Relaxed structures: ZrTiSi2

One point defect at a time was put into ZrTiSi2: Si vacancy (next to 2 Si, 3 Ti and 4 Zr); Ti vacancy; Zr vacancy. The perfect cell has 32 atoms. Its lattice was held, and the atoms relaxed.

A neutral Si vacancy (next to 2 Si, 3 Ti and 4 Zr) in ZrTiSi2 (P21/m), 32-atom cell, relaxed in PBEsol (VASP):
31
Lattice="-5.0655 0 -6.6802 5.2129 0 -6.7924 5.1392 -7.3923 -0.0561" pbc="T T T"
Si 3.337 -4.685 -13.194
Zr 0.783 -0.919 -12.281
Ti 3.344 -6.468 -11.273
Ti 3.351 -2.784 -11.337
Si 6.052 -6.468 -10.366
Si 0.895 -2.786 -10.366
Si 4.491 -4.619 -9.904
Si -0.648 -0.925 -9.848
Ti 2.035 -0.975 -8.97
Ti 2.028 -4.627 -8.926
Zr 4.608 -6.468 -7.959
Zr 4.564 -2.766 -7.976
Zr -0.575 -2.778 -7.92
Si 1.926 -6.468 -7.1
Si 1.956 -2.763 -7.074
Si 3.264 -0.859 -6.458
Si 3.341 -4.629 -6.439
Si -1.798 -0.915 -6.383
Zr 5.875 -4.627 -5.6
Zr 0.709 -4.625 -5.545
Zr 0.736 -0.917 -5.544
Ti 3.27 -6.468 -4.593
Ti 3.277 -2.761 -4.601
Si 5.96 -6.468 -3.677
Si 0.822 -2.759 -3.629
Si 4.414 -4.616 -3.194
Si -0.725 -0.928 -3.138
Ti 1.961 -4.569 -2.233
Ti 1.955 -0.917 -2.19
Zr 4.414 -6.468 -1.255
Si 1.883 -2.781 -0.338

A neutral Ti vacancy in ZrTiSi2 (P21/m), 32-atom cell, relaxed in PBEsol (VASP):
31
Lattice="-5.0655 0 -6.6802 5.2129 0 -6.7924 5.1392 -7.3923 -0.0561" pbc="T T T"
Si 3.416 -4.62 -13.191
Zr 0.785 -0.918 -12.266
Ti 3.336 -6.454 -11.321
Ti 3.336 -2.786 -11.321
Si 0.886 -2.78 -10.352
Si 6.074 -6.415 -10.315
Si 4.483 -4.62 -9.889
Si -0.652 -0.912 -9.876
Ti 2.024 -4.62 -8.951
Ti 2.022 -0.937 -8.931
Zr 4.532 -6.49 -7.977
Zr 4.532 -2.75 -7.977
Zr -0.571 -2.77 -7.934
Si 7.082 -6.428 -7.221
Si 1.936 -6.466 -7.081
Si 1.936 -2.775 -7.081
Si 3.341 -4.62 -6.44
Si -1.824 -0.95 -6.385
Si 3.315 -0.898 -6.441
Zr 5.861 -4.62 -5.589
Zr 0.715 -4.62 -5.539
Zr 0.712 -0.93 -5.53
Ti 3.289 -6.474 -4.628
Ti 3.289 -2.766 -4.628
Si 5.951 -6.46 -3.672
Si 0.861 -2.825 -3.523
Si 4.386 -4.62 -3.184
Si -0.726 -0.936 -3.14
Ti 1.948 -0.911 -2.195
Zr 4.495 -6.47 -1.253
Si 1.869 -2.812 -0.429

A neutral Zr vacancy in ZrTiSi2 (P21/m), 32-atom cell, relaxed in PBEsol (VASP):
31
Lattice="-5.0655 0 -6.6802 5.2129 0 -6.7924 5.1392 -7.3923 -0.0561" pbc="T T T"
Si 3.457 -4.68 -13.273
Zr 0.8 -0.908 -12.276
Ti 3.322 -6.468 -11.325
Ti 3.32 -2.753 -11.33
Si 6.026 -6.468 -10.398
Si 0.848 -2.789 -10.352
Si 4.477 -4.621 -9.936
Si -0.662 -0.923 -9.88
Ti 2.056 -4.59 -8.946
Ti 2.009 -0.948 -8.946
Zr 4.543 -6.468 -7.986
Zr 4.567 -2.8 -7.979
Zr -0.573 -2.745 -7.923
Si 1.829 -6.468 -7.164
Si 7.102 -6.468 -7.204
Si 1.958 -2.756 -7.062
Si 3.383 -0.864 -6.537
Si 3.329 -4.65 -6.44
Si -1.811 -0.895 -6.384
Zr 5.876 -4.654 -5.589
Zr 0.726 -4.636 -5.54
Zr 0.736 -0.89 -5.533
Ti 3.259 -6.468 -4.594
Ti 3.247 -2.791 -4.594
Si 5.97 -6.468 -3.598
Si 0.774 -2.755 -3.615
Si 4.436 -4.697 -3.058
Si -0.703 -0.847 -3.002
Ti 1.935 -4.597 -2.21
Ti 1.982 -0.954 -2.209
Si 1.884 -2.788 -0.325
